Relaxed structures: Sc2AlN3

In Sc2AlN3, every Sc atom was replaced by Ga, Y or In. Each began in the structure of Sc2AlN3, and the atoms and the lattice relaxed within its symmetry.

Sc2AlN3 (Immm), relaxed in optB88-vdW (CP2K):
{"group": "Immm", "cell": {"a": 3.076, "b": 4.454, "c": 9.211}, "sites": [["Al", "2a", 0, 0, 0], ["N", "2d", 0, 0.5, 0], ["N", "4j", 0, 0.5, 0.3446], ["Sc", "4i", 0, 0, 0.3337]]}

Ga2AlN3 (Immm), relaxed in r2SCAN (VASP):
{"group": "Immm", "cell": {"a": 2.945, "b": 4.164, "c": 8.841}, "sites": [["Al", "2a", 0, 0, 0], ["Ga", "4i", 0, 0, 0.3334], ["N", "2d", 0, 0.5, 0], ["N", "4j", 0, 0.5, 0.3393]]}

Ga2AlN3 (Immm), relaxed in optB88-vdW (CP2K):
{"group": "Immm", "cell": {"a": 2.983, "b": 4.224, "c": 8.968}, "sites": [["Al", "2a", 0, 0, 0], ["Ga", "4i", 0, 0, 0.3332], ["N", "2d", 0, 0.5, 0], ["N", "4j", 0, 0.5, 0.341]]}

Y2AlN3 (Immm), unstable to distortion according to a learned potential, relaxed in r2SCAN (VASP):
{"group": "Immm", "cell": {"a": 3.249, "b": 4.814, "c": 9.77}, "sites": [["Al", "2a", 0, 0, 0], ["N", "2d", 0, 0.5, 0], ["N", "4j", 0, 0.5, 0.353], ["Y", "4i", 0, 0, 0.3342]]}

Y2AlN3 (Immm), unstable to distortion according to a learned potential, relaxed in optB88-vdW (CP2K):
{"group": "Immm", "cell": {"a": 3.267, "b": 4.846, "c": 9.806}, "sites": [["Al", "2a", 0, 0, 0], ["N", "2d", 0, 0.5, 0], ["N", "4j", 0, 0.5, 0.3524], ["Y", "4i", 0, 0, 0.3341]]}

In2AlN3 (Immm), unstable to distortion according to a learned potential, relaxed in r2SCAN (VASP):
{"group": "Immm", "cell": {"a": 3.135, "b": 4.529, "c": 9.537}, "sites": [["Al", "2a", 0, 0, 0], ["In", "4i", 0, 0, 0.3339], ["N", "2d", 0, 0.5, 0], ["N", "4j", 0, 0.5, 0.3526]]}

In2AlN3 (Immm), unstable to distortion according to a learned potential, relaxed in optB88-vdW (CP2K):
{"group": "Immm", "cell": {"a": 3.172, "b": 4.596, "c": 9.685}, "sites": [["Al", "2a", 0, 0, 0], ["In", "4i", 0, 0, 0.3337], ["N", "2d", 0, 0.5, 0], ["N", "4j", 0, 0.5, 0.3549]]}

In2AlN3 (Immm), held on the lattice of Sc2AlN3, relaxed in r2SCAN (VASP):
{"group": "Immm", "cell": {"a": 3.071, "b": 4.446, "c": 9.208}, "sites": [["Al", "2a", 0, 0, 0], ["In", "4i", 0, 0, 0.3325], ["N", "2d", 0, 0.5, 0], ["N", "4j", 0, 0.5, 0.3524]]}

In2AlN3 (Immm), held on the lattice of Sc2AlN3, relaxed in optB88-vdW (CP2K):
{"group": "Immm", "cell": {"a": 3.076, "b": 4.454, "c": 9.211}, "sites": [["Al", "2a", 0, 0, 0], ["In", "4i", 0, 0, 0.3317], ["N", "2d", 0, 0.5, 0], ["N", "4j", 0, 0.5, 0.3544]]}
